Relaxed structures: TiAg3Zn12

One point defect at a time was put into TiAg3Zn12: Zn vacancy (site 1 of 5); Ti-on-Zn antisite (site 5 of 5); Ag vacancy (site 2 of 2). The perfect cell has 32 atoms. Its lattice was held, and the atoms relaxed.

TiAg3Zn12 (P4/mmm), relaxed in PBEsol:
{"group": "P4/mmm", "cell": {"a": 3.974, "c": 14.706}, "sites": [["Ag", "1b", 0, 0, 0.5], ["Ag", "2g", 0, 0, 0.2467], ["Ti", "1a", 0, 0, 0], ["Zn", "1c", 0.5, 0.5, 0], ["Zn", "1d", 0.5, 0.5, 0.5], ["Zn", "2h", 0.5, 0.5, 0.2539], ["Zn", "4i", 0, 0.5, 0.124], ["Zn", "4i", 0, 0.5, 0.3745]]}

A neutral Zn vacancy (site 1 of 5) in TiAg3Zn12 (P4/mmm), 32-atom cell, relaxed in r2SCAN:
{"group": "I4/mmm", "cell": {"a": 5.654, "c": 29.608}, "sites": [["Ag", "4d", 0, 0.5, 0.25], ["Ag", "8g", 0, 0.5, 0.123], ["Ti", "4c", 0, 0.5, 0], ["Zn", "2a", 0, 0, 0], ["Zn", "4e", 0, 0, 0.1257], ["Zn", "4e", 0, 0, 0.2502], ["Zn", "4e", 0, 0, 0.3726], ["Zn", "16m", 0.2411, 0.2411, 0.4391], ["Zn", "16m", 0.2493, 0.2493, 0.187]]}

A neutral Zn vacancy (site 1 of 5) in TiAg3Zn12 (P4/mmm), 32-atom cell, relaxed in PBEsol:
{"group": "I4/mmm", "cell": {"a": 5.621, "c": 29.412}, "sites": [["Ag", "4d", 0, 0.5, 0.25], ["Ag", "8g", 0, 0.5, 0.1228], ["Ti", "4c", 0, 0.5, 0], ["Zn", "2a", 0, 0, 0], ["Zn", "4e", 0, 0, 0.125], ["Zn", "4e", 0, 0, 0.2503], ["Zn", "4e", 0, 0, 0.3728], ["Zn", "16m", 0.2409, 0.2409, 0.4395], ["Zn", "16m", 0.2489, 0.2489, 0.1869]]}

A neutral Ti-on-Zn antisite (site 5 of 5) in TiAg3Zn12 (P4/mmm), 32-atom cell, relaxed in r2SCAN:
32
Lattice="3.9979 3.9979 0 3.9979 -3.9979 0 0 3.9979 -14.8042" pbc="T T T"
Zn 3.998 1.999 -12.952
Zn 1.999 3.998 -13.015
Zn 5.997 3.998 -13.015
Zn 3.998 5.997 -13.005
Ag 3.998 -0.033 -11.212
Ag 3.998 4.031 -11.212
Zn 2.001 1.999 -11.041
Zn 5.995 1.999 -11.041
Zn 1.999 3.998 -9.258
Zn 5.997 3.998 -9.258
Zn 3.998 5.997 -9.269
Ti 3.998 1.999 -9.233
Zn 2.023 1.999 -7.394
Zn 5.972 1.999 -7.394
Ag 3.998 -0.063 -7.349
Ag 3.998 4.061 -7.349
Zn 3.998 1.999 -5.587
Zn 3.998 -1.999 -5.511
Zn 1.999 0 -5.5
Zn 5.997 0 -5.5
Zn 2.004 1.999 -3.759
Zn 5.992 1.999 -3.759
Ag 3.998 -0.002 -3.631
Ag 3.998 4 -3.631
Zn 3.998 -1.999 -1.83
Zn 1.999 0 -1.833
Zn 5.997 0 -1.833
Zn 3.998 1.999 -1.84
Zn 2.008 -1.999 -0.01
Zn 5.988 -1.999 -0.01
Ti 3.998 0.003 -0.013
Ti 3.998 3.995 -0.013

A neutral Ti-on-Zn antisite (site 5 of 5) in TiAg3Zn12 (P4/mmm), 32-atom cell, relaxed in PBEsol:
32
Lattice="3.9744 3.9744 0 3.9744 -3.9744 0 0 3.9744 -14.706" pbc="T T T"
Zn 3.974 1.987 -12.866
Zn 1.987 3.974 -12.924
Zn 5.962 3.974 -12.924
Zn 3.974 5.962 -12.916
Ag 3.974 -0.03 -11.133
Ag 3.974 4.004 -11.133
Zn 1.989 1.987 -10.974
Zn 5.96 1.987 -10.974
Ti 3.974 1.987 -9.179
Zn 1.987 3.974 -9.199
Zn 5.962 3.974 -9.199
Zn 3.974 5.962 -9.21
Ag 3.974 -0.058 -7.307
Zn 2.012 1.987 -7.349
Zn 5.937 1.987 -7.349
Ag 3.974 4.033 -7.307
Zn 3.974 -1.987 -5.477
Zn 1.987 0 -5.467
Zn 5.962 0 -5.467
Zn 3.974 1.987 -5.546
Zn 1.992 1.987 -3.728
Zn 5.956 1.987 -3.728
Ag 3.974 -0.004 -3.607
Ag 3.974 3.978 -3.607
Zn 3.974 -1.987 -1.815
Zn 1.987 0 -1.819
Zn 5.962 0 -1.819
Zn 3.974 1.987 -1.826
Zn 1.996 -1.987 -0.008
Zn 5.953 -1.987 -0.008
Ti 3.974 0.003 -0.009
Ti 3.974 3.971 -0.009

A neutral Ag vacancy (site 2 of 2) in TiAg3Zn12 (P4/mmm), 32-atom cell, relaxed in r2SCAN:
{"group": "I4mm", "cell": {"a": 5.654, "c": 29.608}, "sites": [["Ag", "2a", 0, 0, 0.1226], ["Ag", "2a", 0, 0, 0.254], ["Ag", "2a", 0, 0, 0.3775], ["Ag", "2a", 0, 0, 0.6231], ["Ag", "2a", 0, 0, 0.7513], ["Ti", "2a", 0, 0, 0.498], ["Ti", "2a", 0, 0, 0.9986], ["Zn", "4b", 0, 0.5, 0.127], ["Zn", "4b", 0, 0.5, 0.2514], ["Zn", "4b", 0, 0.5, 0.3731], ["Zn", "4b", 0, 0.5, 0.4981], ["Zn", "8c", 0.2384, 0.2384, 0.9345], ["Zn", "8c", 0.2401, 0.2401, 0.8162], ["Zn", "8c", 0.248, 0.248, 0.1882], ["Zn", "8c", 0.2491, 0.2491, 0.5608]]}

A neutral Ag vacancy (site 2 of 2) in TiAg3Zn12 (P4/mmm), 32-atom cell, relaxed in PBEsol:
{"group": "I4mm", "cell": {"a": 5.621, "c": 29.412}, "sites": [["Ag", "2a", 0, 0, 0.1225], ["Ag", "2a", 0, 0, 0.2539], ["Ag", "2a", 0, 0, 0.3776], ["Ag", "2a", 0, 0, 0.6232], ["Ag", "2a", 0, 0, 0.7513], ["Ti", "2a", 0, 0, 0.4979], ["Ti", "2a", 0, 0, 0.9987], ["Zn", "4b", 0, 0.5, 0.1267], ["Zn", "4b", 0, 0.5, 0.2514], ["Zn", "4b", 0, 0.5, 0.3734], ["Zn", "4b", 0, 0.5, 0.4981], ["Zn", "8c", 0.2381, 0.2381, 0.9346], ["Zn", "8c", 0.2403, 0.2403, 0.8162], ["Zn", "8c", 0.248, 0.248, 0.1881], ["Zn", "8c", 0.2489, 0.2489, 0.5608]]}
